ZrVN (P4/nmm)

This crystal was built from TaVN (P4/nmm; itself made from TaMoN by substitution) by replacing Ta by Zr.

The geometry is from PBEsol (420 eV cutoff) under symmetry constraints. Values from the machine-learned potential PET-OMAD-S and r2SCAN follow a separate relaxation.

Computing times, on virtual CPUs of a shared Intel Xeon (Granite Rapids) server
Method | k-points | One run
PBEsol | 11×11×5 | 30 s on 1 CPU
r2SCAN | 11×11×5 | 30 s on 1 CPU
PET-OMAD-S | n/a | under 1 s on 1 CPU
One run is the wall time to compute the 6-atom cell from scratch, at fixed geometry with those k-points, plus any analysis of its bands, orbitals and charges, which differs between methods.

The plasma energy is the unscreened one, from the bands' slopes on the Fermi surface, which was sampled on a fine grid of its own, and not on the k-mesh. It is not the plasmon's energy, which is shifted by transitions between bands. Among metals that have been measured, Drude fits to optical data mostly come within 10% of such values for simple and noble metals. They are up to about 40% lower for transition metals and their compounds, and lower still for strongly correlated ones. The mean over directions is a root mean square. The resistivity is only the part that phonons cause in a perfect, ordered crystal, by the Boltzmann equation with harmonic phonons and no thermal expansion. In tests, half of 39 compounds measured 1.2 to 2 times PBEsol's, in part from their defects. A third measured more, carbides often several times as much, and a few somewhat less. The mean over directions is the inverse of the mean conductivity, and is near a polycrystal's value.

The crystal is tetragonal, P4/nmm (No. 129, origin choice 1), with a = 3.206 Å, c = 7.288 Å. Its sites are N 2c (0, 1/2, 0.347); V 2c (0, 1/2, 0.073); Zr 2c (1/2, 0, 0.343).

At 0 K, PBEsol finds no imaginary vibration in a supercell of 108 atoms.

Property | PBEsol | PET-OMAD-S | r2SCAN
Formation energy (eV/atom) | −1.330 | −1.321 | −1.362
Volume per atom (Å³) | 12.49 | 12.49 | 12.75
Resistivity from phonons at 300 K (mean over directions), in μΩ cm | 14.4 | n/a | 13.6
Drude plasma energy (mean over directions), in eV | 4.97 | n/a | n/a

It has no band gap in PBEsol, and the states at the Fermi level are mainly V d and Zr d.